Crystal record: PbSi3C3Sn (Pmm2)

This crystal was modelled from GeSi3C3Sn (Pmm2; itself made from SiC by substitution) by replacing Ge by Pb.

We optimised the atoms and lattice with plane-wave PBE in VASP, keeping the symmetry. For comparison we relaxed it with the machine-learned potential PET-OMAD-S.

Computing times, on virtual CPUs of a shared server
Method | k-points | One run
PBE (VASP) | 11×5×7 | 2.7 min on 1 CPU
LAK (VASP) | 11×5×7 | 5.5 min on 2 CPUs
PET-OMAD-S | n/a | under 1 s on 1 CPU
One run is the wall time to compute the 8-atom cell from scratch, at fixed geometry with those k-points, plus any analysis of its bands, orbitals and charges, which differs between methods.

The density of states is a broadened average over interpolated bands, and can be 20% or more from the value at the Fermi level itself. The formation energy's elemental references include diamond-cubic C.

data_PbSi3C3Sn
_symmetry_space_group_name_H-M 'Pmm2'
_symmetry_Int_Tables_number 25
_cell_length_a 3.166
_cell_length_b 7.763
_cell_length_c 4.978
_cell_angle_alpha 90
_cell_angle_beta 90
_cell_angle_gamma 90
loop_
_atom_site_label
_atom_site_fract_x
_atom_site_fract_y
_atom_site_fract_z
C1 0 0 0.0004
C2 0.5 0.1791 0.5013
Si1 0.5 0 0.2313
Si2 0 0.1728 0.7138
Pb1 0 0.5 0.925
Sn1 0.5 0.5 0.413

Formation energy (eV/atom): PBE gives 0.341, PET-OMAD-S gives 0.312
Volume per atom (Å³): PBE gives 15.29, PET-OMAD-S gives 14.96
Bulk modulus (GPa): PET-OMAD-S gives 122
Density of states at E_F (states/eV per atom): PBE gives 0.16

It has no band gap in PBE.

At 0 K, PET-OMAD-S finds no imaginary vibration in a supercell of 64 atoms. In PBE it is unstable against its elements.